Relaxed structures: RbICl6

In RbICl6, every Cl atom was replaced by F or Br. Each began in the structure of RbICl6, and the atoms and the lattice relaxed within its symmetry.

RbICl6 (R-3m), unstable to distortion according to a learned potential, relaxed in r2SCAN (VASP) (doubtful: two programs disagree under PBEsol):
{"group": "R-3m", "cell": {"a": 9.967, "c": 8.669}, "sites": [["Cl", "18h", 0.1009, 0.5505, 0.3372], ["I", "3b", 0, 0, 0.5], ["Rb", "3a", 0, 0, 0]]}

RbICl6 (R-3m), unstable to distortion according to a learned potential, relaxed in PBEsol (VASP) (doubtful: two programs disagree under PBEsol):
{"group": "R-3m", "cell": {"a": 9.991, "c": 8.488}, "sites": [["Cl", "18h", 0.1022, 0.5511, 0.341], ["I", "3b", 0, 0, 0.5], ["Rb", "3a", 0, 0, 0]]}

RbICl6 (R-3m), unstable to distortion according to a learned potential, relaxed in LAK (VASP):
{"group": "R-3m", "cell": {"a": 9.749, "c": 8.698}, "sites": [["Cl", "18h", 0.0949, 0.5474, 0.3386], ["I", "3b", 0, 0, 0.5], ["Rb", "3a", 0, 0, 0]]}

RbICl6 (R-3m), unstable to distortion according to a learned potential, relaxed in AM05 (SIESTA):
{"group": "R-3m", "cell": {"a": 10.295, "c": 8.568}, "sites": [["Cl", "18h", 0.1059, 0.553, 0.3423], ["I", "3b", 0, 0, 0.5], ["Rb", "3a", 0, 0, 0]]}

RbIF6 (R-3m), relaxed in r2SCAN (VASP):
{"group": "R-3m", "cell": {"a": 7.851, "c": 7.804}, "sites": [["F", "18h", 0.0996, 0.5498, 0.3206], ["I", "3b", 0, 0, 0.5], ["Rb", "3a", 0, 0, 0]]}

RbIF6 (R-3m), relaxed in PBEsol (VASP):
{"group": "R-3m", "cell": {"a": 7.915, "c": 7.897}, "sites": [["F", "18h", 0.1006, 0.5503, 0.3189], ["I", "3b", 0, 0, 0.5], ["Rb", "3a", 0, 0, 0]]}

RbIF6 (R-3m), relaxed in AM05 (SIESTA):
{"group": "R-3m", "cell": {"a": 8.059, "c": 7.979}, "sites": [["F", "18h", 0.1021, 0.551, 0.3206], ["I", "3b", 0, 0, 0.5], ["Rb", "3a", 0, 0, 0]]}

RbIBr6 (R-3m), unstable to distortion according to a learned potential, relaxed in PBEsol (VASP):
{"group": "R-3m", "cell": {"a": 10.707, "c": 8.848}, "sites": [["Br", "18h", 0.085, 0.5425, 0.3921], ["I", "3b", 0, 0, 0.5], ["Rb", "3a", 0, 0, 0]]}

RbIBr6 (R-3m), unstable to distortion according to a learned potential, relaxed in LAK (VASP) (doubtful: it relaxed to a cell whose proportions differ from the given one's by over 8%):
{"group": "R-3m", "cell": {"a": 10.514, "c": 9.734}, "sites": [["Br", "18h", 0.0798, 0.5399, 0.4002], ["I", "3b", 0, 0, 0.5], ["Rb", "3a", 0, 0, 0]]}

RbIBr6 (R-3m), unstable to distortion according to a learned potential, relaxed in AM05 (SIESTA):
{"group": "R-3m", "cell": {"a": 11.078, "c": 8.892}, "sites": [["Br", "18h", 0.0849, 0.5425, 0.3948], ["I", "3b", 0, 0, 0.5], ["Rb", "3a", 0, 0, 0]]}

RbIBr6 (R-3m), held on the lattice of RbICl6, relaxed in r2SCAN (VASP):
{"group": "R-3m", "cell": {"a": 9.967, "c": 8.669}, "sites": [["Br", "18h", 0.0865, 0.5432, 0.3519], ["I", "3b", 0, 0, 0.5], ["Rb", "3a", 0, 0, 0]]}

RbIBr6 (R-3m), held on the lattice of RbICl6, relaxed in PBEsol (VASP) (doubtful: this method may have relaxed the cell to another structure than the given one):
{"group": "R-3m", "cell": {"a": 9.99, "c": 8.488}, "sites": [["Br", "18h", 0.0851, 0.5425, 0.3688], ["I", "3b", 0, 0, 0.5], ["Rb", "3a", 0, 0, 0]]}

RbIBr6 (R-3m), held on the lattice of RbICl6, relaxed in AM05 (SIESTA) (doubtful: this method may have relaxed the cell to another structure than the given one):
{"group": "R-3m", "cell": {"a": 10.3, "c": 8.564}, "sites": [["Br", "18h", 0.0835, 0.5417, 0.3796], ["I", "3b", 0, 0, 0.5], ["Rb", "3a", 0, 0, 0]]}
